Monoclinic HfWSi2O8 from first principles

HfWSi2O8 was modelled from HfZrTi2O8 (C2/m; itself made from HfO2 by substitution) by replacing Ti by Si, then replacing Zr by W.

Method
PBE+D3(BJ): plane-wave DFT, gave the structure

Computing times, on virtual CPUs of a shared Intel Xeon (Granite Rapids) server
Method | k-points | One run
PBE+D3(BJ) | 10×5×10 | 2.8 min on 1 CPU
HSEsol | 6×3×6 | 5.5 min on 2 CPUs
One run is the wall time to compute the 12-atom cell from scratch, at fixed geometry with those k-points, plus any analysis of its bands, orbitals and charges, which differs between methods.

A machine-learned potential finds that this structure, once disturbed, distorts and gains at least 54 meV per atom. The density of states is a broadened average over interpolated bands, and can be 20% or more from the value at the Fermi level itself.

Structure
The crystal is monoclinic (C2/m). Its primitive cell in extended XYZ format, in Å:
12
Lattice="0 2.8373 0 0.7285 0 -6.9784 -7.3899 -1.4186 -0.6342" pbc="T T T"
O -3.302 1.419 -5.781
O -6.807 1.419 -2.651
O -5.133 0 -4.445
O -5.154 0 -7.068
O 0.146 0 -4.961
O -3.36 0 -1.832
O -1.508 1.419 -0.545
O -1.529 1.419 -3.168
Si -4.152 0 -5.756
Si -2.51 1.419 -1.856
W 0.364 1.419 -3.489
Hf 0 0 0

Properties
Formation energy (eV/atom): PBE+D3(BJ) gives −2.521
Volume per atom (Å³): PBE+D3(BJ) gives 12.30
Density of states within 0.4 eV of E_F (states/eV per atom): PBE+D3(BJ) gives 0.22

It has no band gap in PBE+D3(BJ), and the states at the Fermi level are mainly W d, O p and Hf d.

Stability
At 0 K, PBE+D3(BJ) finds almost no stiffness against one strain.